Relaxed structures: Co2Cu4Al

In Co2Cu4Al, every Co atom was replaced by Ni, Rh, Ir or Pt. Each began in the structure of Co2Cu4Al, and the atoms and the lattice relaxed within its symmetry.

Pt2Cu4Al (C2/m), held on the lattice of Co2Cu4Al, relaxed in PBEsol (VASP):
{"group": "C2/m", "cell": {"a": 10.499, "b": 2.589, "c": 6.192, "beta": 109.86}, "sites": [["Al", "2d", 0, 0.5, 0.5], ["Cu", "4i", 0.0649, 0, 0.2064], ["Cu", "4i", 0.1397, 0.5, 0.9428], ["Pt", "4i", 0.2057, 0, 0.6485]]}
